Relaxed structures: LaLuAl2O6

Biaxial strain was applied to LaLuAl2O6 in the (0001) plane. Positive strain is tensile. The atoms and the rest of the lattice relaxed, so that the only stress is the imposed one.

LaLuAl2O6 (R32), -1.2% biaxial strain in the (0001) plane, relaxed in PBEsol (VASP):
{"group": "R32", "cell": {"a": 5.221, "c": 12.882}, "sites": [["Al", "6c", 0, 0, 0.2501], ["La", "3a", 0, 0, 0], ["Lu", "3b", 0, 0, 0.5], ["O", "9d", 0, 0.4511, 0], ["O", "9e", 0, 0.5816, 0.5]]}

LaLuAl2O6 (R32), +1.2% biaxial strain in the (0001) plane, relaxed in PBEsol (VASP):
{"group": "R32", "cell": {"a": 5.348, "c": 12.725}, "sites": [["Al", "6c", 0, 0, 0.2504], ["La", "3a", 0, 0, 0], ["Lu", "3b", 0, 0, 0.5], ["O", "9d", 0, 0.4446, 0], ["O", "9e", 0, 0.5859, 0.5]]}

LaLuAl2O6 (R32), +2.4% biaxial strain in the (0001) plane, relaxed in PBEsol (VASP):
{"group": "R32", "cell": {"a": 5.412, "c": 12.654}, "sites": [["Al", "6c", 0, 0, 0.2506], ["La", "3a", 0, 0, 0], ["Lu", "3b", 0, 0, 0.5], ["O", "9d", 0, 0.4417, 0], ["O", "9e", 0, 0.5878, 0.5]]}

LaLuAl2O6 (R32), +2.4% biaxial strain in the (0001) plane, other dimensions held, relaxed in PBEsol (VASP):
{"group": "R32", "cell": {"a": 5.412, "c": 12.801}, "sites": [["Al", "6c", 0, 0, 0.2506], ["La", "3a", 0, 0, 0], ["Lu", "3b", 0, 0, 0.5], ["O", "9d", 0, 0.442, 0], ["O", "9e", 0, 0.5882, 0.5]]}
